Computed properties of SnPb2Se2Te (P3m1)

SnPb2Se2Te was built from SnGe2Se2Te (P3m1; itself made from GeSe by substitution) by replacing Ge by Pb.

rev-vdW-DF2: plane-wave DFT (VASP), gave the structure
HSE06: hybrid DFT (PySCF), at the rev-vdW-DF2 geometry
r2SCAN: meta-GGA DFT (VASP), at the rev-vdW-DF2 geometry
PBEsol: plane-wave DFT (GPAW), at the rev-vdW-DF2 geometry

Computing times, on virtual CPUs of a shared server
Method | k-points | One run
rev-vdW-DF2 (VASP) | 11×11×4 | not given
PBEsol (GPAW) | 11×11×4 | 3.2 min on 2 CPUs
r2SCAN (VASP) | 11×11×4 | not given
HSE06 (PySCF) | 6×6×2 | not given
One run is the wall time to compute the 6-atom cell from scratch, at fixed geometry with those k-points, plus any analysis of its bands, orbitals and charges, which differs between methods.

Spin-orbit coupling is left out of the properties listed below, though the crystal holds Pb and Te.

Property | Method and value
Band gap (eV) | rev-vdW-DF2 gives 0.22, HSE06 gives 0.44, r2SCAN gives 0.46, PBEsol gives 0.13
Formation energy (eV/atom) | rev-vdW-DF2 gives −0.477
Volume per atom (Å³) | rev-vdW-DF2 gives 30.31
Harmonic-mean electron mass (m_e) | r2SCAN gives 0.137

The rev-vdW-DF2 gap is so narrow that the bands may be crossed or inverted. Local-orbital LDA in the program CP2K disagrees on the volume per atom, giving 28.16 Å³.

The crystal is trigonal (P3m1). Its primitive cell in extended XYZ format, in Å:
6
Lattice="4.4097 0 0 -2.2049 3.8189 0 0 0 10.7977" pbc="T T T"
Pb 0 0 0.029
Pb 0 2.546 7.325
Se 0 2.546 1.8
Se 2.205 1.273 9.076
Sn 2.205 1.273 3.436
Te 0 0 5.329

Sn has 3 Se at 3.03 and 3 Te at 3.17 Å.